Relaxed structures: Ga4PSb3

In Ga4PSb3, a fraction x of the Ga atoms was replaced by Al. Every composition used one cell of 16 atoms with 8 of these sites, and the atoms and the lattice relaxed.

Ga4PSb3 (Cm), relaxed in r2SCAN (VASP):
{"group": "Cm", "cell": {"a": 7.312, "b": 4.227, "c": 14.012, "beta": 100.06}, "sites": [["Ga", "2a", 0.0054, 0, 0.0156], ["Ga", "2a", 0.2451, 0.5, 0.2349], ["Ga", "2a", 0.2515, 0, 0.7555], ["Ga", "2a", 0.4984, 0, 0.4956], ["P", "2a", 0.0623, 0, 0.1867], ["Sb", "2a", 0.0622, 0.5, 0.6873], ["Sb", "2a", 0.3092, 0.5, 0.4278], ["Sb", "2a", 0.3159, 0, 0.9468]]}

Ga4PSb3 (Cm), relaxed in PBEsol (VASP):
{"group": "Cm", "cell": {"a": 7.286, "b": 4.211, "c": 13.967, "beta": 100.07}, "sites": [["Ga", "2a", 0.0052, 0, 0.0159], ["Ga", "2a", 0.245, 0.5, 0.2343], ["Ga", "2a", 0.2517, 0, 0.7556], ["Ga", "2a", 0.4986, 0, 0.4955], ["P", "2a", 0.0625, 0, 0.1872], ["Sb", "2a", 0.0622, 0.5, 0.6871], ["Sb", "2a", 0.3092, 0.5, 0.4274], ["Sb", "2a", 0.3156, 0, 0.9469]]}

Al3Ga5P2Sb6 (Pm), relaxed in PBEsol (VASP):
{"group": "Pm", "cell": {"a": 7.301, "b": 4.22, "c": 14.028, "beta": 100.03}, "sites": [["Al", "1a", 0.251, 0, 0.756], ["Al", "1a", 0.4995, 0, 0.4962], ["Al", "1a", 0.7445, 0, 0.2323], ["Ga", "1a", 0.0054, 0, 0.0166], ["Ga", "1b", 0.2441, 0.5, 0.2348], ["Ga", "1b", 0.5057, 0.5, 0.0163], ["Ga", "1b", 0.7535, 0.5, 0.7565], ["Ga", "1b", 0.9969, 0.5, 0.4943], ["P", "1a", 0.062, 0, 0.1872], ["P", "1b", 0.563, 0.5, 0.1874], ["Sb", "1a", 0.3157, 0, 0.9481], ["Sb", "1a", 0.5643, 0, 0.6886], ["Sb", "1a", 0.8092, 0, 0.4256], ["Sb", "1b", 0.0608, 0.5, 0.6855], ["Sb", "1b", 0.308, 0.5, 0.4271], ["Sb", "1b", 0.8164, 0.5, 0.9474]]}

Al5Ga3P2Sb6 (Pm), relaxed in PBEsol (VASP):
{"group": "Pm", "cell": {"a": 7.32, "b": 4.23, "c": 14.061, "beta": 100.04}, "sites": [["Al", "1a", 0.0057, 0, 0.0177], ["Al", "1a", 0.2518, 0, 0.7566], ["Al", "1a", 0.4998, 0, 0.4955], ["Al", "1a", 0.7436, 0, 0.232], ["Al", "1b", 0.9966, 0.5, 0.4949], ["Ga", "1b", 0.2458, 0.5, 0.2352], ["Ga", "1b", 0.5059, 0.5, 0.0156], ["Ga", "1b", 0.7518, 0.5, 0.7562], ["P", "1a", 0.0624, 0, 0.1884], ["P", "1b", 0.5629, 0.5, 0.1864], ["Sb", "1a", 0.3167, 0, 0.948], ["Sb", "1a", 0.5636, 0, 0.6879], ["Sb", "1a", 0.808, 0, 0.4246], ["Sb", "1b", 0.061, 0.5, 0.6872], ["Sb", "1b", 0.309, 0.5, 0.427], ["Sb", "1b", 0.8155, 0.5, 0.9467]]}

Al3GaPSb3 (Pm), relaxed in r2SCAN (VASP):
{"group": "Pm", "cell": {"a": 7.348, "b": 4.246, "c": 14.11, "beta": 100.04}, "sites": [["Al", "1a", 0.0058, 0, 0.0176], ["Al", "1a", 0.2522, 0, 0.7559], ["Al", "1a", 0.4993, 0, 0.495], ["Al", "1a", 0.7438, 0, 0.2332], ["Al", "1b", 0.7519, 0.5, 0.756], ["Al", "1b", 0.997, 0.5, 0.4949], ["Ga", "1b", 0.2461, 0.5, 0.2361], ["Ga", "1b", 0.5051, 0.5, 0.0154], ["P", "1a", 0.0615, 0, 0.1876], ["P", "1b", 0.5632, 0.5, 0.1863], ["Sb", "1a", 0.3161, 0, 0.9477], ["Sb", "1a", 0.5625, 0, 0.6869], ["Sb", "1a", 0.8084, 0, 0.4255], ["Sb", "1b", 0.0624, 0.5, 0.687], ["Sb", "1b", 0.3089, 0.5, 0.4273], ["Sb", "1b", 0.8158, 0.5, 0.9478]]}

Al3GaPSb3 (Pm), relaxed in PBEsol (VASP):
{"group": "Pm", "cell": {"a": 7.328, "b": 4.235, "c": 14.083, "beta": 100.03}, "sites": [["Al", "1a", 0.0062, 0, 0.0184], ["Al", "1a", 0.2523, 0, 0.7561], ["Al", "1a", 0.4992, 0, 0.4949], ["Al", "1a", 0.7436, 0, 0.2322], ["Al", "1b", 0.7522, 0.5, 0.7565], ["Al", "1b", 0.997, 0.5, 0.4946], ["Ga", "1b", 0.2458, 0.5, 0.2353], ["Ga", "1b", 0.505, 0.5, 0.016], ["P", "1a", 0.0627, 0, 0.1887], ["P", "1b", 0.5625, 0.5, 0.1866], ["Sb", "1a", 0.3164, 0, 0.9478], ["Sb", "1a", 0.5626, 0, 0.6868], ["Sb", "1a", 0.808, 0, 0.4247], ["Sb", "1b", 0.0623, 0.5, 0.6867], ["Sb", "1b", 0.3088, 0.5, 0.4266], ["Sb", "1b", 0.8156, 0.5, 0.9482]]}

Al4PSb3 (Cm), relaxed in r2SCAN (VASP):
{"group": "Cm", "cell": {"a": 7.353, "b": 4.247, "c": 14.12, "beta": 100.01}, "sites": [["Al", "2a", 0.0056, 0, 0.0168], ["Al", "2a", 0.2448, 0.5, 0.2343], ["Al", "2a", 0.2519, 0, 0.7556], ["Al", "2a", 0.4983, 0, 0.4951], ["P", "2a", 0.0625, 0, 0.1876], ["Sb", "2a", 0.0623, 0.5, 0.6869], ["Sb", "2a", 0.3088, 0.5, 0.4263], ["Sb", "2a", 0.3158, 0, 0.9473]]}

Al4PSb3 (Cm), relaxed in PBEsol (VASP):
{"group": "Cm", "cell": {"a": 7.337, "b": 4.239, "c": 14.092, "beta": 100.02}, "sites": [["Al", "2a", 0.0017, 0.5, 0.505], ["Al", "2a", 0.2481, 0.5, 0.2442], ["Al", "2a", 0.2554, 0, 0.7662], ["Al", "2a", 0.4943, 0.5, 0.9828], ["P", "2a", 0.4372, 0.5, 0.8117], ["Sb", "2a", 0.1842, 0.5, 0.0526], ["Sb", "2a", 0.1914, 0, 0.5741], ["Sb", "2a", 0.4377, 0, 0.3133]]}
